Computed properties of CsHg2InTe4 (I222)

The starting structure is a calculated one from the Alexandria database (agm004774638).

The geometry is from r2SCAN (VASP, 450 eV cutoff) under symmetry constraints. Values from the hybrid HSE06 (VASP), PBEsol (GPAW) and the machine-learned potential PET-OMat-S follow a separate relaxation.

Computing times, on virtual CPUs of a shared Intel Xeon server
Method | k-points | One run
r2SCAN (VASP) | 4×4×4 | not given
r2SCAN (GPAW) | 4×4×4 | 4 min on 4 CPUs
PBEsol (GPAW) | 4×4×4 | 2.9 min on 2 CPUs
r2SCAN+D3(BJ) (GPAW) | 4×4×4 | 4.3 min on 6 CPUs
TM (VASP) | 4×4×4 | not given
DD-r2SCANH (VASP) | 2×2×2 | not given
HSE06 (VASP) | 2×2×2 | not given
PET-OMat-S | n/a | under 1 s on 1 CPU
One run is the wall time to compute the 8-atom cell from scratch, at fixed geometry with those k-points, plus any analysis of its bands, orbitals and charges, which differs between methods. One run of DD-r2SCANH (VASP) leaves out the run for its permittivity. Semilocal runs correct the energies, forces and stresses of HSE06 (VASP) for a coarse k-mesh, and a single run's time leaves them out.

Spin-orbit coupling is left out of the properties listed below, though the crystal holds Hg and Te. The HSE06 k-mesh is coarse, which can put its gap about 0.05 eV off.

The crystal is orthorhombic (I222). Its primitive cell in extended XYZ format, in Å:
8
Lattice="-3.6904 4.6174 4.9222 3.6904 -4.6174 4.9222 3.6904 4.6174 -4.9222" pbc="T T T"
In 0 0 4.922
Te 1.605 1.657 3.299
Te 2.085 2.96 -1.623
Te 1.605 -1.657 6.545
Te 2.085 6.275 1.623
Cs 0 0 0
Hg 0 4.617 1.653
Hg 3.69 0 3.269

Cs has 8 Te at 3.97 to 4.03 Å; In has 4 Te at 2.82 Å.

At 0 K, PBEsol finds no imaginary vibration at the zone centre.

Band gap (eV): r2SCAN gives 1.70, HSE06 gives 2.16, PBEsol gives 1.25
Formation energy (eV/atom): r2SCAN gives −0.552, HSE06 gives −0.556, PBEsol gives −0.395, PET-OMat-S gives −0.451
Volume per atom (Å³): r2SCAN gives 41.94, HSE06 gives 42.98, PBEsol gives 38.73, PET-OMat-S gives 44.20
Bulk modulus (GPa): r2SCAN gives 12, PBEsol gives 14, PET-OMat-S gives 9
Harmonic-mean electron mass (m_e): r2SCAN gives 0.277, HSE06 gives 0.274, PBEsol gives 0.243
Harmonic-mean hole mass (m_e): r2SCAN gives 0.90, HSE06 gives 0.84, PBEsol gives 0.68

In r2SCAN the gap is direct; the valence edge is mainly Te p. Local-orbital PBEsol+D3(BJ) in the program SIESTA disagrees on the volume per atom, giving 34.72 Å³.